Relaxed structures: La4SiGeBr4

Shear strain was applied to La4SiGeBr4 between [100] and [010]. The strain is the decrease of the right angle between them, in hundredths of a radian. Indices refer to the conventional cell of the ordered crystal (P2/m). On the hexagonal axes of the simpler crystal in which Ge and Si aren't told apart, [010] is of the type <11-20> and [100] is of the type <10-10>. Only the atoms relaxed in the strained cells.

La4SiGeBr4 (P2/m), relaxed in HSE06+D3 (VASP):
{"group": "P2/m", "cell": {"a": 7.608, "b": 4.398, "c": 10.42, "beta": 104.05}, "sites": [["Br", "2m", 0.2195, 0, 0.6576], ["Br", "2n", 0.2806, 0.5, 0.3417], ["Ge", "1a", 0, 0, 0], ["La", "2m", 0.39, 0, 0.1676], ["La", "2n", 0.1114, 0.5, 0.832], ["Si", "1e", 0.5, 0.5, 0]]}

La4SiGeBr4 (P2/m), +1.2% shear strain between [100] and [010], relaxed in HSE06+D3 (VASP):
{"group": "P-1", "cell": {"a": 4.398, "b": 7.609, "c": 10.425, "alpha": 75.94, "beta": 89.83, "gamma": 89.31}, "sites": [["Br", "2i", 0.0034, 0.7805, 0.6578], ["Br", "2i", 0.4967, 0.7194, 0.3415], ["Ge", "1a", 0, 0, 0], ["La", "2i", 0.0013, 0.3899, 0.8324], ["La", "2i", 0.4988, 0.1115, 0.1678], ["Si", "1e", 0.5, 0.5, 0]]}

La4SiGeBr4 (P2/m), +1.2% shear strain between [100] and [010], relaxed in rev-vdW-DF2 (VASP):
{"group": "P-1", "cell": {"a": 4.389, "b": 7.583, "c": 10.256, "alpha": 75.82, "beta": 89.83, "gamma": 89.31}, "sites": [["Br", "2i", 0.0035, 0.783, 0.6502], ["Br", "2i", 0.4965, 0.7169, 0.3493], ["Ge", "1a", 0, 0, 0], ["La", "2i", 0.0012, 0.3911, 0.8287], ["La", "2i", 0.4988, 0.1101, 0.1716], ["Si", "1e", 0.5, 0.5, 0]]}

La4SiGeBr4 (P2/m), +1.2% shear strain between [100] and [010], relaxed in r2SCAN+D3(BJ) (VASP):
{"group": "P-1", "cell": {"a": 4.4, "b": 7.61, "c": 10.283, "alpha": 75.71, "beta": 89.83, "gamma": 89.31}, "sites": [["Br", "2i", 0.0032, 0.7832, 0.6516], ["Br", "2i", 0.497, 0.7169, 0.3481], ["Ge", "1a", 0, 0, 0], ["La", "2i", 0.0008, 0.3911, 0.8291], ["La", "2i", 0.4989, 0.1098, 0.1708], ["Si", "1e", 0.5, 0.5, 0]]}

La4SiGeBr4 (P2/m), +2.4% shear strain between [100] and [010], relaxed in HSE06+D3 (VASP):
{"group": "P-1", "cell": {"a": 4.398, "b": 7.61, "c": 10.425, "alpha": 75.94, "beta": 89.67, "gamma": 88.62}, "sites": [["Br", "2i", 0.0069, 0.7805, 0.6578], ["Br", "2i", 0.4939, 0.7193, 0.3415], ["Ge", "1a", 0, 0, 0], ["La", "2i", 0.0015, 0.3899, 0.8326], ["La", "2i", 0.4975, 0.1113, 0.168], ["Si", "1e", 0.5, 0.5, 0]]}

La4SiGeBr4 (P2/m), +2.4% shear strain between [100] and [010], relaxed in rev-vdW-DF2 (VASP):
{"group": "P-1", "cell": {"a": 4.389, "b": 7.583, "c": 10.256, "alpha": 75.82, "beta": 89.66, "gamma": 88.62}, "sites": [["Br", "2i", 0.007, 0.7829, 0.6502], ["Br", "2i", 0.493, 0.717, 0.3493], ["Ge", "1a", 0, 0, 0], ["La", "2i", 0.0028, 0.3911, 0.8287], ["La", "2i", 0.4973, 0.1101, 0.1716], ["Si", "1e", 0.5, 0.5, 0]]}

La4SiGeBr4 (P2/m), +2.4% shear strain between [100] and [010], relaxed in r2SCAN+D3(BJ) (VASP):
{"group": "P-1", "cell": {"a": 4.4, "b": 7.611, "c": 10.283, "alpha": 75.71, "beta": 89.66, "gamma": 88.62}, "sites": [["Br", "2i", 0.0064, 0.7831, 0.6515], ["Br", "2i", 0.4935, 0.7169, 0.3481], ["Ge", "1a", 0, 0, 0], ["La", "2i", 0.0023, 0.391, 0.8292], ["La", "2i", 0.4979, 0.1099, 0.1709], ["Si", "1e", 0.5, 0.5, 0]]}

La4SiGeBr4 (P2/m), +3.6% shear strain between [100] and [010], relaxed in HSE06+D3 (VASP):
{"group": "P-1", "cell": {"a": 4.399, "b": 7.611, "c": 10.425, "alpha": 75.94, "beta": 89.5, "gamma": 87.94}, "sites": [["Br", "2i", 0.0102, 0.7803, 0.6578], ["Br", "2i", 0.4899, 0.7197, 0.3415], ["Ge", "1a", 0, 0, 0], ["La", "2i", 0.0037, 0.3898, 0.8324], ["La", "2i", 0.4964, 0.1117, 0.1678], ["Si", "1e", 0.5, 0.5, 0]]}

La4SiGeBr4 (P2/m), +3.6% shear strain between [100] and [010], relaxed in rev-vdW-DF2 (VASP):
{"group": "P-1", "cell": {"a": 4.389, "b": 7.584, "c": 10.256, "alpha": 75.82, "beta": 89.49, "gamma": 87.94}, "sites": [["Br", "2i", 0.0105, 0.7828, 0.6502], ["Br", "2i", 0.4896, 0.7171, 0.3493], ["Ge", "1a", 0, 0, 0], ["La", "2i", 0.0042, 0.391, 0.8286], ["La", "2i", 0.4959, 0.1102, 0.1716], ["Si", "1e", 0.5, 0.5, 0]]}

La4SiGeBr4 (P2/m), +3.6% shear strain between [100] and [010], relaxed in r2SCAN+D3(BJ) (VASP):
{"group": "P-1", "cell": {"a": 4.401, "b": 7.611, "c": 10.283, "alpha": 75.71, "beta": 89.49, "gamma": 87.94}, "sites": [["Br", "2i", 0.0097, 0.783, 0.6515], ["Br", "2i", 0.4904, 0.717, 0.3481], ["Ge", "1a", 0, 0, 0], ["La", "2i", 0.0032, 0.3909, 0.8292], ["La", "2i", 0.4969, 0.1099, 0.171], ["Si", "1e", 0.5, 0.5, 0]]}
